Crystal record: Hg3Zn2CdS3Se3 (P31m)

This crystal was derived from MgZnSSe (P3m1; itself made from ZnSe by substitution) by replacing 33.3% of the Zn by Cd in an ordered pattern, then replacing Mg by Hg.

Structure relaxed by r2SCAN in our DFT code. Also run on that structure: the hybrid HSE06@PBE (GPAW). Relaxed separately: PBEsol (our DFT code).

Computing times, on virtual CPUs of a shared Intel Xeon (Granite Rapids) server
Method | k-points | One run
r2SCAN (our DFT code) | 4×4×4 | 84 s on 1 CPU
r2SCAN (VASP) | 4×4×4 | not given
PBEsol (our DFT code) | 4×4×4 | 49 s on 1 CPU
GLLB-SC (GPAW) | 4×4×4 | not given
HSE06@PBE (GPAW) | 2×2×2 | not given
One run is the wall time to compute the 12-atom cell from scratch, at fixed geometry with those k-points, plus any analysis of its bands, orbitals and charges, which differs between methods.

Spin-orbit coupling is left out of the properties listed below, though the crystal holds Hg. The formation energy's elemental references include the S8 molecule.

data_Hg3Zn2CdS3Se3
_symmetry_space_group_name_H-M 'P31m'
_symmetry_Int_Tables_number 157
_cell_length_a 7.187
_cell_length_b 7.187
_cell_length_c 6.782
_cell_angle_alpha 90
_cell_angle_beta 90
_cell_angle_gamma 120
loop_
_atom_site_label
_atom_site_fract_x
_atom_site_fract_y
_atom_site_fract_z
Hg1 0 0.3396 0.4953
S1 0 0 0.38
S2 0.3333 0.6667 0.3515
Cd1 0 0 0.0043
Zn1 0.3333 0.6667 0.0081
Se1 0 0.3536 0.8869

Zn has 1 S at 2.33 and 3 Se at 2.47 Å; Cd has 1 S at 2.55 and 3 Se at 2.66 Å; Hg has 3 S at 2.56 to 2.57 and 1 Se at 2.66 Å.

Band gap (eV): r2SCAN gives 0.53, HSE06@PBE gives 1.08, PBEsol gives 0.12
Formation energy (eV/atom): r2SCAN gives −0.535, PBEsol gives −0.428
Volume per atom (Å³): r2SCAN gives 25.28, PBEsol gives 24.70
Harmonic-mean electron mass (m_e): r2SCAN gives 0.064
Harmonic-mean hole mass (m_e): r2SCAN gives 0.18

In r2SCAN the gap is direct; the valence edge is mainly S p and Se p; the conduction edge is mainly Hg s and S s.

At 0 K, the machine-learned potential PET-OMAD-S finds no imaginary vibration in a supercell of 24 atoms.